BaCaIr2N2 (P-4m2)

The starting structure is a calculated one from the Open Quantum Materials Database.

How was it computed?
Structure relaxed by r2SCAN in our DFT code. Relaxed separately: PBEsol (our DFT code).

Computing times, on virtual CPUs of a shared AMD EPYC server
Method | k-points | One run
r2SCAN (our DFT code) | 9×9×5 | 56 s on 1 CPU
PBEsol (our DFT code) | 9×9×5 | 40 s on 1 CPU
r2SCAN+SOC (our DFT code) | 9×9×5 | 2.1 min on 1 CPU
MS-PBEl (VASP) | 9×9×5 | not given
HSE06 (our DFT code) | 7×7×4 | 97 s on 2 CPUs
HISS (our DFT code) | 7×7×4 | 90 s on 2 CPUs
One run is the wall time to compute the 6-atom cell from scratch, at fixed geometry with those k-points, plus any analysis of its bands, orbitals and charges, which differs between methods.

The plasma energy is the unscreened one, from the bands' slopes on the Fermi surface, which was sampled on a fine grid of its own, and not on the k-mesh. It is not the plasmon's energy, which is shifted by transitions between bands. Among metals that have been measured, Drude fits to optical data mostly come within 10% of such values for simple and noble metals. They are up to about 40% lower for transition metals and their compounds, and lower still for strongly correlated ones. The mean over directions is a root mean square, and can be far from the value in any one direction: here the values in the basal plane and along c differ by a factor of up to 5.7. In so anisotropic a metal, the value for the direction that conducts least is rough, and can be off twofold or more. Spin-orbit coupling can matter with Ir: in tests on metals with 5d elements, it lowered the plasma energy by 5% typically and 17% at most. The resistivity is only the part that phonons cause in a perfect, ordered crystal, by the Boltzmann equation with harmonic phonons and no thermal expansion. In tests, half of 74 compounds measured 1.1 to 2 times r2SCAN's value, or 1.2 to 2.1 times PBEsol's, in part from their defects. A quarter measured more, carbides often several times as much, and a few about a third less than was computed. Spin-orbit coupling is left out, and can matter with Ir: in tests with Ta, W, Re, Ir and Pt, leaving it out put the resistivity 4 to 36% low. The mean over directions is the inverse of the mean conductivity, and is near a polycrystal's value.

Where are the atoms?
The crystal is tetragonal (P-4m2). Its primitive cell in extended XYZ format, in Å:
6
Lattice="3.7467 0 0 0 3.7467 0 0 0 7.9432" pbc="T T T"
N 0 1.873 2.241
N 1.873 0 5.703
Ca 0 0 3.972
Ba 0 0 0
Ir 1.873 1.873 2.254
Ir 1.873 1.873 5.689

What does the calculation predict?
Formation energy (eV/atom): r2SCAN gives −0.715, PBEsol gives −0.627
Volume per atom (Å³): r2SCAN gives 18.58, PBEsol gives 18.09
Resistivity from phonons at 300 K (mean over directions), in μΩ cm: r2SCAN gives 4.88, PBEsol gives 5.80
Drude plasma energy (mean over directions), in eV: r2SCAN gives 5.34, PBEsol gives 5.24

It has no band gap in r2SCAN, and the states at the Fermi level are mainly Ir d and N p. It has none in HSE06 or HISS either. MS-PBEl in the program VASP disagrees on the formation energy, giving −0.400 eV/atom.

What is known of its stability?
At 0 K, r2SCAN finds no imaginary vibration in a supercell of 192 atoms.